Relaxed structures: GeSi5N8

In GeSi5N8, every Ge atom was replaced by Zr, Hf or Pb. Each began in the structure of GeSi5N8, and the atoms and the lattice relaxed within its symmetry.

PbSi5N8 (Pm), held on the lattice of GeSi5N8, relaxed in PBEsol (VASP):
{"group": "Pm", "cell": {"a": 7.678, "b": 2.939, "c": 7.701, "beta": 119.78}, "sites": [["N", "1a", 0.308, 0, 0.3003], ["N", "1a", 0.3446, 0, 0.6921], ["N", "1a", 0.7787, 0, 0.9742], ["N", "1a", 0.969, 0, 0.6825], ["N", "1b", 0.0518, 0.5, 0.3884], ["N", "1b", 0.3013, 0.5, 0.9826], ["N", "1b", 0.633, 0.5, 0.6483], ["N", "1b", 0.648, 0.5, 0.3428], ["Pb", "1b", 0.7525, 0.5, 0.1451], ["Si", "1a", 0.1799, 0, 0.4348], ["Si", "1a", 0.2309, 0, 0.838], ["Si", "1a", 0.5852, 0, 0.7346], ["Si", "1b", 0.3902, 0.5, 0.2436], ["Si", "1b", 0.827, 0.5, 0.5928]]}
